Relaxed structures: PHF2

Biaxial strain was applied to PHF2 in the (001) plane. Positive strain is tensile. Indices refer to the conventional cell of the ordered crystal (P212121). The atoms and the rest of the lattice relaxed, so that the only stress is the imposed one.

PHF2 (P212121), relaxed in r2SCAN+D3(BJ) (VASP):
{"group": "P2_12_12_1", "cell": {"a": 4.265, "b": 6.099, "c": 7.501}, "sites": [["F", "4a", 0.0329, 0.1341, 0.2565], ["F", "4a", 0.0425, 0.0779, 0.6475], ["H", "4a", 0.0047, 0.9487, 0.9937], ["P", "4a", 0.213, 0.1005, 0.0714]]}

PHF2 (P212121), relaxed in rev-vdW-DF2 (Quantum ESPRESSO):
{"group": "P2_12_12_1", "cell": {"a": 4.404, "b": 6.299, "c": 7.72}, "sites": [["F", "4a", 0.0374, 0.1286, 0.2554], ["F", "4a", 0.0457, 0.0832, 0.6462], ["H", "4a", 0.0072, 0.9491, 0.9978], ["P", "4a", 0.2182, 0.096, 0.0735]]}

PHF2 (P212121), relaxed in vdW-DF-cx (SIESTA):
{"group": "P2_12_12_1", "cell": {"a": 4.201, "b": 6.146, "c": 7.342}, "sites": [["F", "4a", 0.0265, 0.1341, 0.2618], ["F", "4a", 0.0379, 0.082, 0.6433], ["H", "4a", 0.0129, 0.4473, 0.5145], ["P", "4a", 0.2067, 0.1034, 0.0623]]}

PHF2 (P212121), -0.75% biaxial strain in the (001) plane, relaxed in r2SCAN+D3(BJ) (VASP):
{"group": "P2_12_12_1", "cell": {"a": 4.234, "b": 6.052, "c": 7.52}, "sites": [["F", "4a", 0.0318, 0.1344, 0.2554], ["F", "4a", 0.0404, 0.0787, 0.6471], ["H", "4a", 0.0046, 0.9477, 0.9929], ["P", "4a", 0.2131, 0.1009, 0.0708]]}

PHF2 (P212121), -0.75% biaxial strain in the (001) plane, relaxed in rev-vdW-DF2 (Quantum ESPRESSO):
{"group": "P2_12_12_1", "cell": {"a": 4.371, "b": 6.251, "c": 7.733}, "sites": [["F", "4a", 0.0359, 0.1284, 0.2546], ["F", "4a", 0.0438, 0.0844, 0.6458], ["H", "4a", 0.0069, 0.9481, 0.9968], ["P", "4a", 0.2185, 0.0962, 0.0731]]}

PHF2 (P212121), -0.75% biaxial strain in the (001) plane, relaxed in vdW-DF-cx (SIESTA):
{"group": "P2_12_12_1", "cell": {"a": 4.168, "b": 6.101, "c": 7.362}, "sites": [["F", "4a", 0.0256, 0.1333, 0.2601], ["F", "4a", 0.0365, 0.0842, 0.6418], ["H", "4a", 0.0133, 0.4468, 0.5169], ["P", "4a", 0.207, 0.1035, 0.0612]]}

PHF2 (P212121), -1.5% biaxial strain in the (001) plane, relaxed in r2SCAN+D3(BJ) (VASP):
{"group": "P2_12_12_1", "cell": {"a": 4.202, "b": 6.007, "c": 7.535}, "sites": [["F", "4a", 0.0303, 0.1345, 0.2543], ["F", "4a", 0.0386, 0.0796, 0.6468], ["H", "4a", 0.0045, 0.9466, 0.9917], ["P", "4a", 0.2131, 0.1013, 0.0702]]}

PHF2 (P212121), -1.5% biaxial strain in the (001) plane, relaxed in rev-vdW-DF2 (Quantum ESPRESSO):
{"group": "P2_12_12_1", "cell": {"a": 4.338, "b": 6.204, "c": 7.747}, "sites": [["F", "4a", 0.0344, 0.1286, 0.2536], ["F", "4a", 0.0417, 0.0853, 0.6456], ["H", "4a", 0.0066, 0.9472, 0.9958], ["P", "4a", 0.2188, 0.0965, 0.0726]]}

PHF2 (P212121), -1.5% biaxial strain in the (001) plane, relaxed in vdW-DF-cx (SIESTA):
{"group": "P2_12_12_1", "cell": {"a": 4.136, "b": 6.055, "c": 7.374}, "sites": [["F", "4a", 0.024, 0.133, 0.2591], ["F", "4a", 0.0346, 0.0852, 0.6415], ["H", "4a", 0.013, 0.4458, 0.5185], ["P", "4a", 0.207, 0.1039, 0.0606]]}

PHF2 (P212121), -2.25% biaxial strain in the (001) plane, relaxed in r2SCAN+D3(BJ) (VASP):
{"group": "P2_12_12_1", "cell": {"a": 4.17, "b": 5.961, "c": 7.554}, "sites": [["F", "4a", 0.029, 0.1349, 0.2532], ["F", "4a", 0.0367, 0.0804, 0.6465], ["H", "4a", 0.0046, 0.9456, 0.9906], ["P", "4a", 0.2132, 0.1017, 0.0695]]}

PHF2 (P212121), -2.25% biaxial strain in the (001) plane, relaxed in rev-vdW-DF2 (Quantum ESPRESSO):
{"group": "P2_12_12_1", "cell": {"a": 4.305, "b": 6.156, "c": 7.764}, "sites": [["F", "4a", 0.0331, 0.1286, 0.2526], ["F", "4a", 0.0398, 0.0864, 0.6453], ["H", "4a", 0.0064, 0.9464, 0.9948], ["P", "4a", 0.2191, 0.0968, 0.072]]}

PHF2 (P212121), -2.25% biaxial strain in the (001) plane, relaxed in vdW-DF-cx (SIESTA):
{"group": "P2_12_12_1", "cell": {"a": 4.105, "b": 6.009, "c": 7.388}, "sites": [["F", "4a", 0.0229, 0.1332, 0.2581], ["F", "4a", 0.0334, 0.0866, 0.6408], ["H", "4a", 0.0137, 0.445, 0.52], ["P", "4a", 0.2066, 0.1042, 0.0598]]}

PHF2 (P212121), -2.25% biaxial strain in the (001) plane, other dimensions held, relaxed in r2SCAN+D3(BJ) (VASP):
{"group": "P2_12_12_1", "cell": {"a": 4.17, "b": 5.961, "c": 7.504}, "sites": [["F", "4a", 0.0276, 0.1344, 0.2546], ["F", "4a", 0.0375, 0.0797, 0.6469], ["H", "4a", 0.0034, 0.9455, 0.9902], ["P", "4a", 0.2115, 0.1019, 0.0695]]}

PHF2 (P212121), -2.25% biaxial strain in the (001) plane, other dimensions held, relaxed in rev-vdW-DF2 (Quantum ESPRESSO):
{"group": "P2_12_12_1", "cell": {"a": 4.305, "b": 6.156, "c": 7.719}, "sites": [["F", "4a", 0.0327, 0.1287, 0.2537], ["F", "4a", 0.0401, 0.0859, 0.6456], ["H", "4a", 0.0056, 0.9464, 0.9945], ["P", "4a", 0.2182, 0.097, 0.0719]]}

PHF2 (P212121), -2.25% biaxial strain in the (001) plane, other dimensions held, relaxed in vdW-DF-cx (SIESTA):
{"group": "P2_12_12_1", "cell": {"a": 4.105, "b": 6.009, "c": 7.342}, "sites": [["F", "4a", 0.0224, 0.1339, 0.2597], ["F", "4a", 0.0337, 0.0857, 0.642], ["H", "4a", 0.0147, 0.4448, 0.5196], ["P", "4a", 0.2056, 0.1045, 0.06]]}
